Crystal record: FeNiCo2Ge8 (Immm)

FeNiCo2Ge8 was built from FeCoGe4 (Cmmm) by replacing 50% of the Fe by Ni in an ordered pattern.

How was it computed?
We optimised the atoms and lattice with plane-wave r2SCAN in our DFT code, keeping the symmetry. For comparison we relaxed it with the hybrid HSE06 (our DFT code) and PBEsol (our DFT code).

Computing times, on virtual CPUs of a shared AMD EPYC server
Method | k-points | One run
r2SCAN (our DFT code) | 7×7×7 | 2.4 min on 1 CPU
PBEsol (our DFT code) | 7×7×7 | 1.6 min on 1 CPU
OFR2 (VASP) | 7×7×7 | not given
r2SCAN+rVV10 (our DFT code) | 7×7×7 | 96 s on 4 CPUs
HSE06 (our DFT code) | 7×7×7 | 72 s on 16 CPUs
One run is the wall time to compute the 12-atom cell from scratch, at fixed geometry with those k-points, plus any analysis of its bands, orbitals and charges, which differs between methods.

The properties listed below are for a state with no moment on Co, Fe or Ni. HSE06 tends to make a metal's bands too wide and its moments too large, so a GGA is often nearer to measurement. The density of states is a broadened average over interpolated bands, and can be 20% or more from the value at the Fermi level itself.

Where are the atoms?
The crystal is orthorhombic (Immm). Its primitive cell in extended XYZ format, in Å:
12
Lattice="0 0 -6.3399 0.0062 5.6257 -3.17 5.6256 0.0171 -3.17" pbc="T T T"
Ni 0 0 0
Fe 0 0 -3.17
Co 2.816 2.821 -4.635
Co 2.816 2.821 -8.045
Ge 3.955 3.963 -6.34
Ge 4.047 4.055 -9.51
Ge 1.677 1.68 -6.34
Ge 1.585 1.588 -3.17
Ge 1.21 4.424 -4.795
Ge 1.21 4.424 -7.885
Ge 4.421 1.219 -4.795
Ge 4.421 1.219 -7.885

What does the calculation predict?
Property | r2SCAN | HSE06 | PBEsol
Formation energy (eV/atom) | 0.095 | 0.164 | −0.102
Volume per atom (Å³) | 16.72 | 16.48 | 16.44
Bulk modulus (GPa) | n/a | 120 | 119
Density of states within 0.4 eV of E_F (states/eV per atom) | 0.40 | 0.26 | 0.49
Shear modulus (GPa) | n/a | 53 | 49
Debye temperature from elasticity (K) | n/a | 363 | 351

It has no band gap in r2SCAN. It has none in HSE06 either.

What is known of its stability?
At 0 K, r2SCAN finds no imaginary vibration at the zone centre, though the machine-learned potential SevenNet-l3i5 finds it unstable, with imaginary vibration at the zone centre (down to 36i cm⁻¹). In r2SCAN it is unstable against its elements.